Relaxed structures: Ti3VSi8

Biaxial strain was applied to Ti3VSi8 in the (001) plane. Positive strain is tensile. Indices refer to the conventional cell of the ordered crystal (Amm2). The atoms and the rest of the lattice relaxed, so that the only stress is the imposed one.

Ti3VSi8 (Amm2), relaxed in LDA (VASP):
{"group": "Amm2", "cell": {"a": 7.061, "b": 3.461, "c": 13.142}, "sites": [["Si", "2a", 0, 0, 0.251], ["Si", "2a", 0, 0, 0.5616], ["Si", "2b", 0.5, 0, 0.25], ["Si", "2b", 0.5, 0, 0.5581], ["Si", "4c", 0.2453, 0, 0.4385], ["Si", "4c", 0.2489, 0, 0.7518], ["Ti", "2b", 0.5, 0, 0.8985], ["Ti", "4c", 0.2481, 0, 0.1029], ["V", "2a", 0, 0, 0.8944]]}

Ti3VSi8 (Amm2), -0.8% biaxial strain in the (001) plane, relaxed in r2SCAN (VASP):
{"group": "Amm2", "cell": {"a": 7.056, "b": 3.469, "c": 13.429}, "sites": [["Si", "2a", 0, 0, 0.2514], ["Si", "2a", 0, 0, 0.56], ["Si", "2b", 0.5, 0, 0.2503], ["Si", "2b", 0.5, 0, 0.5557], ["Si", "4c", 0.2448, 0, 0.4397], ["Si", "4c", 0.2488, 0, 0.7519], ["Ti", "2b", 0.5, 0, 0.8978], ["Ti", "4c", 0.2484, 0, 0.1041], ["V", "2a", 0, 0, 0.8933]]}

Ti3VSi8 (Amm2), -0.8% biaxial strain in the (001) plane, relaxed in LDA (VASP):
{"group": "Amm2", "cell": {"a": 7.005, "b": 3.433, "c": 13.212}, "sites": [["Si", "2a", 0, 0, 0.2509], ["Si", "2a", 0, 0, 0.5617], ["Si", "2b", 0.5, 0, 0.2499], ["Si", "2b", 0.5, 0, 0.5576], ["Si", "4c", 0.2449, 0, 0.4387], ["Si", "4c", 0.249, 0, 0.7519], ["Ti", "2b", 0.5, 0, 0.8982], ["Ti", "4c", 0.2484, 0, 0.1033], ["V", "2a", 0, 0, 0.8939]]}

Ti3VSi8 (Amm2), -1.6% biaxial strain in the (001) plane, relaxed in r2SCAN (VASP):
{"group": "Amm2", "cell": {"a": 6.999, "b": 3.441, "c": 13.506}, "sites": [["Si", "2a", 0, 0, 0.2513], ["Si", "2a", 0, 0, 0.5601], ["Si", "2b", 0.5, 0, 0.2503], ["Si", "2b", 0.5, 0, 0.5552], ["Si", "4c", 0.2443, 0, 0.4399], ["Si", "4c", 0.2489, 0, 0.7519], ["Ti", "2b", 0.5, 0, 0.8976], ["Ti", "4c", 0.2487, 0, 0.1045], ["V", "2a", 0, 0, 0.8928]]}

Ti3VSi8 (Amm2), -1.6% biaxial strain in the (001) plane, relaxed in LDA (VASP):
{"group": "Amm2", "cell": {"a": 6.948, "b": 3.405, "c": 13.285}, "sites": [["Si", "2a", 0, 0, 0.2507], ["Si", "2a", 0, 0, 0.5618], ["Si", "2b", 0.5, 0, 0.2499], ["Si", "2b", 0.5, 0, 0.5572], ["Si", "4c", 0.2446, 0, 0.4389], ["Si", "4c", 0.2491, 0, 0.7519], ["Ti", "2b", 0.5, 0, 0.8979], ["Ti", "4c", 0.2486, 0, 0.1038], ["V", "2a", 0, 0, 0.8934]]}

Ti3VSi8 (Amm2), -2.4% biaxial strain in the (001) plane, relaxed in r2SCAN (VASP):
{"group": "Amm2", "cell": {"a": 6.942, "b": 3.413, "c": 13.582}, "sites": [["Si", "2a", 0, 0, 0.4399], ["Si", "2a", 0, 0, 0.7488], ["Si", "2b", 0.5, 0, 0.4453], ["Si", "2b", 0.5, 0, 0.7497], ["Si", "4c", 0.2439, 0, 0.5599], ["Si", "4c", 0.249, 0, 0.248], ["Ti", "2b", 0.5, 0, 0.1027], ["Ti", "4c", 0.2489, 0, 0.895], ["V", "2a", 0, 0, 0.1076]]}

Ti3VSi8 (Amm2), -2.4% biaxial strain in the (001) plane, relaxed in LDA (VASP):
{"group": "Amm2", "cell": {"a": 6.892, "b": 3.378, "c": 13.362}, "sites": [["Si", "2a", 0, 0, 0.2506], ["Si", "2a", 0, 0, 0.5618], ["Si", "2b", 0.5, 0, 0.2498], ["Si", "2b", 0.5, 0, 0.5566], ["Si", "4c", 0.2442, 0, 0.4391], ["Si", "4c", 0.2492, 0, 0.752], ["Ti", "2b", 0.5, 0, 0.8976], ["Ti", "4c", 0.2488, 0, 0.1042], ["V", "2a", 0, 0, 0.8929]]}

Ti3VSi8 (Amm2), -2.4% biaxial strain in the (001) plane, other dimensions held, relaxed in r2SCAN (VASP):
{"group": "Amm2", "cell": {"a": 6.942, "b": 3.413, "c": 13.356}, "sites": [["Si", "2a", 0, 0, 0.2512], ["Si", "2a", 0, 0, 0.5606], ["Si", "2b", 0.5, 0, 0.2502], ["Si", "2b", 0.5, 0, 0.556], ["Si", "4c", 0.2446, 0, 0.4393], ["Si", "4c", 0.249, 0, 0.7519], ["Ti", "2b", 0.5, 0, 0.8979], ["Ti", "4c", 0.2486, 0, 0.104], ["V", "2a", 0, 0, 0.8935]]}

Ti3VSi8 (Amm2), -2.4% biaxial strain in the (001) plane, other dimensions held, relaxed in LDA (VASP):
{"group": "Amm2", "cell": {"a": 6.892, "b": 3.378, "c": 13.142}, "sites": [["Si", "2a", 0, 0, 0.2506], ["Si", "2a", 0, 0, 0.5622], ["Si", "2b", 0.5, 0, 0.2498], ["Si", "2b", 0.5, 0, 0.5579], ["Si", "4c", 0.2448, 0, 0.4384], ["Si", "4c", 0.2492, 0, 0.7519], ["Ti", "2b", 0.5, 0, 0.8982], ["Ti", "4c", 0.2485, 0, 0.1033], ["V", "2a", 0, 0, 0.894]]}
